Relaxed structures: LiAcSbH

In LiAcSbH, a fraction x of the Li atoms was replaced by Na. Every composition used one cell of 12 atoms with 3 of these sites, and the atoms and the lattice relaxed.

LiAcSbH (P3m1), relaxed in PBEsol:
{"group": "P3m1", "cell": {"a": 4.556, "c": 4.506}, "sites": [["Ac", "1b", "1/3", "2/3", 0.5326], ["H", "1a", 0, 0, 0.5462], ["Li", "1a", 0, 0, 0.0164], ["Sb", "1c", "2/3", "1/3", 0.0365]]}

NaLi2Ac3Sb3H3 (R3), relaxed in r2SCAN:
{"group": "R3", "cell": {"a": 8.116, "c": 13.919}, "sites": [["Ac", "9b", 0.0064, 0.3366, 0.1776], ["H", "3a", 0, 0, 0.179], ["H", "3a", 0, 0, 0.5], ["H", "3a", 0, 0, 0.8391], ["Li", "3a", 0, 0, 0.3476], ["Li", "3a", 0, 0, 0.6954], ["Na", "3a", 0, 0, 0.0095], ["Sb", "9b", 0.0142, 0.6791, 0.3427]]}

Na2LiAc3Sb3H3 (R32), relaxed in r2SCAN:
{"group": "R32", "cell": {"a": 8.263, "c": 13.926}, "sites": [["Ac", "9d", 0, 0.3371, 0], ["H", "3a", 0, 0, 0], ["H", "6c", 0, 0, 0.3357], ["Li", "3b", 0, 0, 0.5], ["Na", "6c", 0, 0, 0.1648], ["Sb", "9e", 0, 0.6809, 0.5]]}

NaAcSbH (P-6m2), relaxed in PBEsol:
{"group": "P-6m2", "cell": {"a": 4.811, "c": 4.557}, "sites": [["Ac", "1d", "1/3", "2/3", 0.5], ["H", "1b", 0, 0, 0.5], ["Na", "1a", 0, 0, 0], ["Sb", "1e", "2/3", "1/3", 0]]}

NaAcSbH (P-6m2), relaxed in r2SCAN:
{"group": "P-6m2", "cell": {"a": 4.856, "c": 4.651}, "sites": [["Ac", "1c", "1/3", "2/3", 0], ["H", "1a", 0, 0, 0], ["Na", "1b", 0, 0, 0.5], ["Sb", "1f", "2/3", "1/3", 0.5]]}
